Relaxed structures: WReO6

Biaxial strain was applied to WReO6 in the (001) plane. Positive strain is tensile. The atoms and the rest of the lattice relaxed, so that the only stress is the imposed one.

WReO6 (P4/mmm), relaxed in PBE (GPAW):
{"group": "P4/mmm", "cell": {"a": 5.374, "c": 3.798}, "sites": [["O", "1b", 0, 0, 0.5], ["O", "1d", 0.5, 0.5, 0.5], ["O", "4j", 0.2528, 0.2528, 0], ["Re", "1c", 0.5, 0.5, 0], ["W", "1a", 0, 0, 0]]}

WReO6 (P4/mmm), -0.75% biaxial strain in the (001) plane, relaxed in PBE (GPAW):
{"group": "P4/mmm", "cell": {"a": 5.333, "c": 3.803}, "sites": [["O", "1b", 0, 0, 0.5], ["O", "1d", 0.5, 0.5, 0.5], ["O", "4j", 0.2527, 0.2527, 0], ["Re", "1c", 0.5, 0.5, 0], ["W", "1a", 0, 0, 0]]}

WReO6 (P4/mmm), +0.75% biaxial strain in the (001) plane, relaxed in PBE (GPAW):
{"group": "P4/mmm", "cell": {"a": 5.414, "c": 3.794}, "sites": [["O", "1b", 0, 0, 0.5], ["O", "1d", 0.5, 0.5, 0.5], ["O", "4j", 0.2529, 0.2529, 0], ["Re", "1c", 0.5, 0.5, 0], ["W", "1a", 0, 0, 0]]}

WReO6 (P4/mmm), +1.5% biaxial strain in the (001) plane, relaxed in PBE (GPAW):
{"group": "P4/mmm", "cell": {"a": 5.454, "c": 3.79}, "sites": [["O", "1b", 0, 0, 0.5], ["O", "1d", 0.5, 0.5, 0.5], ["O", "4j", 0.2529, 0.2529, 0], ["Re", "1c", 0.5, 0.5, 0], ["W", "1a", 0, 0, 0]]}

WReO6 (P4/mmm), +1.5% biaxial strain in the (001) plane, other dimensions held, relaxed in PBE (GPAW):
{"group": "P4/mmm", "cell": {"a": 5.454, "c": 3.798}, "sites": [["O", "1b", 0, 0, 0.5], ["O", "1d", 0.5, 0.5, 0.5], ["O", "4j", 0.2529, 0.2529, 0], ["Re", "1c", 0.5, 0.5, 0], ["W", "1a", 0, 0, 0]]}
